Relaxed structures from a DFT study of Sb on Ga's site in Ga2O3 (C2/m)

They can include metastable forms and reference structures, such as a clean host or a free molecule. Learned potentials proposed many of the starting structures, and made any amorphous part.

A periodic cell (Ga31O48Sb), relaxed in HSE06:
80
Lattice="7.5168 1.5199 -5.6385 -6.1282 7.5993 -0.0024 4.7396 7.5993 5.6432" pbc="T T T"
O 3.415 6.05 -5.288
Ga 5.304 2.995 -4.603
Ga 5.327 5.982 -4.589
O 7.211 3.042 -4.267
O 1.075 7.564 -4.267
Ga 8.227 4.544 -3.968
Ga 2.096 6.064 -3.977
Ga 2.013 9.101 -3.981
O 4.966 1.486 -3.447
O 4.956 4.48 -3.432
O 4.83 7.314 -3.308
O 2.531 3.046 -2.217
O 2.496 6.07 -2.195
O 8.708 7.569 -2.155
O 2.556 9.099 -2.228
O 2.522 12.152 -2.19
Ga 5.45 4.534 -1.671
Ga -0.7 6.056 -1.679
Ga -0.705 9.124 -1.678
Ga 5.433 7.536 -1.601
Ga 5.437 10.685 -1.609
O 6.396 9.11 -1.48
O 0.281 4.544 -1.37
O 0.259 7.593 -1.369
O 0.309 10.618 -1.378
O 6.439 6.041 -1.32
O 6.437 12.184 -1.339
Ga 2.168 1.539 -1.065
Ga 2.195 4.555 -1.051
Ga 2.217 10.626 -1.057
Ga 8.335 6.054 -1.017
Ga 2.184 7.592 -1.046
Ga 8.322 9.109 -1.049
O 4.113 4.572 -0.368
O -2.061 5.949 -0.408
O 10.221 9.103 -0.353
O -2.064 9.235 -0.411
O 4.095 13.655 -0.355
O 4.089 7.604 -0.337
O 4.103 10.639 -0.335
O 2.017 3.056 0.344
O 2.076 6.053 0.338
O -4.222 7.59 0.294
O 2.077 9.143 0.328
O 8.155 7.599 0.362
O 8.147 10.61 0.353
O 2.041 12.144 0.37
Ga 3.946 6.112 1.038
Ga 3.942 9.123 1.049
Ga -2.197 10.724 1.031
Ga 3.918 15.17 1.036
Ga 3.921 12.148 1.058
Sb -2.189 7.589 1.181
O 5.85 9.11 1.346
O -0.272 4.561 1.407
O 5.846 6.09 1.391
O -0.028 7.593 1.392
O -0.277 10.623 1.386
O 5.828 12.15 1.385
Ga 0.82 6.025 1.698
Ga 6.844 7.601 1.683
Ga 0.818 9.163 1.689
Ga 6.821 10.636 1.66
Ga 0.694 12.159 1.654
O 3.57 4.623 2.196
O 3.558 7.616 2.206
O 3.56 10.629 2.211
O 3.557 13.664 2.2
O -2.685 9.39 2.321
O 1.154 12.142 3.423
O 1.19 9.133 3.475
O 1.175 15.199 3.451
Ga 4.031 7.594 3.976
Ga 4.025 10.637 3.982
Ga -2.1 12.155 3.966
O 5.013 9.12 4.236
O -1.114 13.671 4.246
Ga 0.813 10.643 4.607
Ga 0.785 13.648 4.57
O 2.703 10.61 5.298

A periodic cell (Ga31O48Sb, charge +1, net moment 1 μB), relaxed in HSE06:
80
Lattice="7.5168 1.5199 -5.6385 -6.1282 7.5993 -0.0024 4.7396 7.5993 5.6432" pbc="T T T"
O 3.43 6.085 -5.287
Ga 5.297 3.013 -4.607
Ga 5.326 5.99 -4.603
O 7.204 3.045 -4.272
O 1.072 7.577 -4.265
Ga 8.218 4.547 -3.98
Ga 2.088 6.072 -3.988
Ga 2.006 9.11 -3.965
O 4.957 1.5 -3.452
O 4.953 4.52 -3.435
O 4.94 7.487 -3.381
O 2.548 3.052 -2.215
O 2.536 6.086 -2.211
O 8.698 7.581 -2.177
O 2.558 9.109 -2.22
O 2.555 12.148 -2.21
Ga 5.439 4.542 -1.67
Ga -0.673 6.067 -1.702
Ga -0.681 9.122 -1.7
Ga 5.45 7.566 -1.595
Ga 5.447 10.668 -1.598
O 0.292 4.551 -1.377
O 6.433 6.053 -1.362
O 0.275 7.597 -1.355
O 6.416 9.117 -1.44
O 0.303 10.628 -1.384
O 6.427 12.184 -1.369
Ga 2.158 1.555 -1.086
Ga 2.204 4.571 -1.06
Ga 2.202 7.599 -1.05
Ga 2.213 10.635 -1.056
Ga 8.335 6.059 -1.035
Ga 8.331 9.113 -1.047
O 4.105 4.568 -0.365
O -2.04 6.027 -0.396
O 10.215 9.113 -0.355
O -2.042 9.169 -0.396
O 4.087 13.665 -0.358
O 4.094 7.602 -0.346
O 4.097 10.638 -0.344
O 2.06 6.067 0.342
O 2.059 9.129 0.337
O 8.151 10.633 0.349
O 2.039 3.035 0.352
O -4.158 7.596 0.356
O 8.151 7.6 0.355
O 2.037 12.148 0.352
Ga 3.941 6.11 1.043
Ga -2.196 10.727 1.029
Ga 3.919 12.154 1.049
Ga 3.911 15.18 1.027
Sb -2.188 7.596 1.068
Ga 3.937 9.125 1.051
O -0.281 4.561 1.381
O 5.842 6.089 1.386
O -0.153 7.596 1.41
O 5.846 9.118 1.364
O -0.288 10.631 1.375
O 5.83 12.157 1.375
Ga 0.698 12.163 1.646
Ga 0.791 6.03 1.685
Ga 6.84 7.603 1.676
Ga 0.789 9.164 1.68
Ga 6.823 10.644 1.657
O 3.565 4.598 2.2
O 3.559 7.613 2.203
O 3.56 10.637 2.203
O 3.552 13.672 2.194
O -2.58 9.227 2.255
O 1.159 12.149 3.421
O 1.18 9.128 3.456
O 1.151 15.203 3.458
Ga 4.022 7.604 3.972
Ga 4.026 10.644 3.972
Ga -2.107 12.165 3.973
O 5.01 9.124 4.256
O -1.119 13.683 4.261
Ga 0.771 13.646 4.549
Ga 0.811 10.641 4.596
O 2.7 10.633 5.285

A periodic cell (Ga31O48Sb, charge +2), relaxed in DD-RSH-CAM:
80
Lattice="7.5168 1.5199 -5.6385 -6.1282 7.5993 -0.0024 4.7396 7.5993 5.6432" pbc="T T T"
O 3.457 6.117 -5.275
Ga 5.303 3.015 -4.612
Ga 5.328 5.982 -4.607
O 7.214 3.038 -4.285
O 1.087 7.588 -4.279
Ga 8.208 4.544 -3.983
Ga 2.085 6.08 -3.991
Ga 2.004 9.113 -3.937
O 4.995 1.503 -3.448
O 4.99 4.535 -3.436
O 5.048 7.613 -3.438
O 2.526 3.05 -2.204
O 2.517 6.091 -2.208
O 8.635 7.592 -2.196
O 2.518 9.119 -2.194
O 2.518 12.146 -2.211
Ga 5.434 4.545 -1.661
Ga -0.635 6.077 -1.71
Ga -0.649 9.11 -1.705
Ga 5.458 7.59 -1.593
Ga 5.454 10.645 -1.593
O 0.289 4.554 -1.358
O 6.41 6.064 -1.38
O 6.421 9.118 -1.394
O 0.28 10.629 -1.363
O 6.412 12.171 -1.379
O 0.294 7.597 -1.343
Ga 2.134 1.566 -1.095
Ga 2.204 4.578 -1.056
Ga 8.322 6.064 -1.039
Ga 2.212 7.602 -1.036
Ga 8.329 9.11 -1.032
Ga 2.198 10.643 -1.036
O 4.086 4.553 -0.366
O -2.015 6.141 -0.365
O 4.09 7.598 -0.358
O -2.019 9.052 -0.364
O 10.202 9.117 -0.367
O 4.086 10.635 -0.362
O 4.071 13.673 -0.367
O 2.067 3.002 0.373
O 2.051 6.075 0.365
O -4.078 7.596 0.437
O 8.158 7.596 0.369
O 2.048 9.115 0.367
O 8.166 10.646 0.359
O 2.038 12.151 0.359
Sb -2.183 7.598 0.997
Ga -2.193 10.731 1.038
Ga 3.928 12.158 1.04
Ga 3.915 15.184 1.02
Ga 3.941 6.104 1.053
Ga 3.94 9.127 1.056
O -0.291 4.552 1.355
O 5.845 6.086 1.379
O -0.266 7.593 1.365
O 5.851 9.123 1.371
O -0.299 10.637 1.364
O 5.846 12.165 1.361
Ga 0.694 12.163 1.643
Ga 0.745 6.029 1.671
Ga 6.828 7.604 1.674
Ga 0.742 9.16 1.666
Ga 6.823 10.647 1.655
O 3.598 4.581 2.21
O 3.602 7.61 2.201
O -2.472 9.099 2.202
O 3.606 10.644 2.199
O 3.597 13.676 2.196
O 1.122 9.111 3.438
O 1.13 12.149 3.43
O 1.089 15.202 3.479
Ga 4.02 7.604 3.976
Ga 4.033 10.646 3.97
Ga -2.106 12.163 3.988
O 5 9.123 4.284
O -1.13 13.683 4.286
Ga 0.747 13.634 4.539
Ga 0.804 10.626 4.589
O 2.689 10.649 5.267

A periodic cell (Ga31O48Sb), relaxed in DD-RSH-CAM:
80
Lattice="7.5168 1.5199 -5.6385 -6.1282 7.5993 -0.0024 4.7396 7.5993 5.6432" pbc="T T T"
O 3.414 6.047 -5.275
Ga 5.311 2.996 -4.608
Ga 5.326 5.976 -4.595
O 7.217 3.042 -4.277
O 1.078 7.563 -4.277
Ga 8.22 4.543 -3.971
Ga 2.083 6.061 -3.979
Ga 2.003 9.1 -3.985
O 5.013 1.488 -3.45
O 5.004 4.479 -3.432
O 4.891 7.329 -3.319
O 2.484 3.051 -2.218
O 2.465 6.073 -2.193
O 8.673 7.566 -2.151
O 2.509 9.095 -2.222
O 2.496 12.143 -2.191
Ga 5.455 4.533 -1.663
Ga -0.696 6.054 -1.681
Ga -0.698 9.126 -1.679
Ga 5.44 7.537 -1.596
Ga 5.44 10.682 -1.605
O 0.277 4.547 -1.362
O 6.389 9.109 -1.448
O 0.306 10.618 -1.367
O 6.436 6.038 -1.309
O 0.248 7.591 -1.341
O 6.428 12.182 -1.323
Ga 2.16 1.545 -1.069
Ga 2.189 4.557 -1.043
Ga 8.332 6.049 -1.016
Ga 2.179 7.589 -1.04
Ga 8.322 9.11 -1.041
Ga 2.21 10.623 -1.049
O 4.105 4.57 -0.376
O -2.074 5.935 -0.433
O 10.217 9.106 -0.363
O -2.075 9.249 -0.437
O 4.085 13.658 -0.367
O 4.085 7.597 -0.342
O 4.093 10.639 -0.344
O -4.224 7.59 0.3
O 2.085 9.143 0.341
O 2.023 3.059 0.354
O 2.083 6.052 0.351
O 8.167 7.599 0.373
O 8.157 10.607 0.369
O 2.049 12.149 0.378
Ga 3.95 6.111 1.035
Ga 3.946 9.124 1.044
Ga -2.194 10.727 1.022
Ga 3.925 12.147 1.05
Ga 3.922 15.171 1.031
Sb -2.187 7.59 1.139
O 5.851 9.111 1.344
O -0.265 4.559 1.391
O 5.851 6.091 1.376
O -0.022 7.593 1.426
O -0.268 10.624 1.369
O 5.83 12.149 1.371
Ga 0.689 12.16 1.647
Ga 0.816 6.021 1.7
Ga 6.837 7.602 1.671
Ga 0.814 9.165 1.693
Ga 6.813 10.638 1.654
O 3.618 4.621 2.195
O 3.6 7.616 2.205
O 3.599 10.632 2.209
O 3.599 13.663 2.193
O -2.627 9.375 2.309
O 1.102 12.142 3.424
O 1.129 15.201 3.444
O 1.153 9.137 3.482
Ga 4.04 7.597 3.98
Ga 4.03 10.641 3.985
Ga -2.092 12.154 3.971
O 5.005 9.123 4.256
O -1.12 13.672 4.258
Ga 0.805 10.646 4.618
Ga 0.776 13.649 4.567
O 2.695 10.613 5.288

A periodic cell (Ga31O48Sb, charge +1, net moment 1 μB), relaxed in DD-RSH-CAM:
80
Lattice="7.5168 1.5199 -5.6385 -6.1282 7.5993 -0.0024 4.7396 7.5993 5.6432" pbc="T T T"
O 3.436 6.084 -5.277
Ga 5.307 3.013 -4.614
Ga 5.332 5.989 -4.61
O 7.213 3.043 -4.279
O 1.08 7.578 -4.274
Ga 8.214 4.545 -3.982
Ga 2.083 6.073 -3.989
Ga 2.004 9.109 -3.967
O 5.002 1.5 -3.456
O 4.996 4.521 -3.439
O 4.986 7.499 -3.393
O 2.506 3.053 -2.211
O 2.495 6.087 -2.205
O 8.656 7.58 -2.175
O 2.513 9.109 -2.212
O 2.515 12.147 -2.206
Ga 5.444 4.545 -1.667
Ga -0.669 6.067 -1.699
Ga -0.676 9.124 -1.696
Ga 5.451 7.567 -1.595
Ga 5.449 10.666 -1.598
O 0.285 4.551 -1.369
O 6.425 6.055 -1.353
O 6.408 9.117 -1.428
O 0.295 10.63 -1.375
O 6.42 12.18 -1.359
O 0.267 7.597 -1.347
Ga 2.149 1.556 -1.08
Ga 2.196 4.571 -1.052
Ga 8.327 6.058 -1.029
Ga 2.194 7.599 -1.039
Ga 8.325 9.112 -1.041
Ga 2.204 10.635 -1.046
O 4.097 4.566 -0.373
O -2.048 6.028 -0.407
O 4.089 7.6 -0.356
O 10.208 9.114 -0.366
O -2.05 9.168 -0.407
O 4.09 10.637 -0.355
O 4.079 13.666 -0.369
O 2.046 3.035 0.362
O 2.067 6.066 0.355
O -4.145 7.595 0.369
O 8.161 7.6 0.366
O 2.065 9.13 0.351
O 8.16 10.633 0.36
O 2.045 12.15 0.364
Ga 3.947 6.109 1.038
Sb -2.183 7.597 1.046
Ga 3.943 9.124 1.045
Ga -2.189 10.727 1.023
Ga 3.928 12.155 1.041
Ga 3.92 15.18 1.02
O -0.274 4.56 1.373
O 5.849 6.089 1.377
O -0.158 7.596 1.407
O 5.852 9.119 1.356
O -0.28 10.631 1.367
O 5.839 12.157 1.366
Ga 0.694 12.163 1.643
Ga 0.782 6.032 1.683
Ga 6.834 7.604 1.671
Ga 0.78 9.161 1.677
Ga 6.82 10.643 1.654
O 3.608 4.596 2.197
O 3.601 7.613 2.201
O -2.534 9.216 2.244
O 3.603 10.638 2.199
O 3.596 13.672 2.19
O 1.117 12.149 3.424
O 1.138 9.128 3.459
O 1.109 15.203 3.459
Ga 4.028 7.604 3.976
Ga 4.031 10.645 3.975
Ga -2.101 12.164 3.977
O 5.003 9.125 4.264
O -1.126 13.681 4.268
Ga 0.804 10.641 4.602
Ga 0.762 13.646 4.555
O 2.692 10.635 5.275
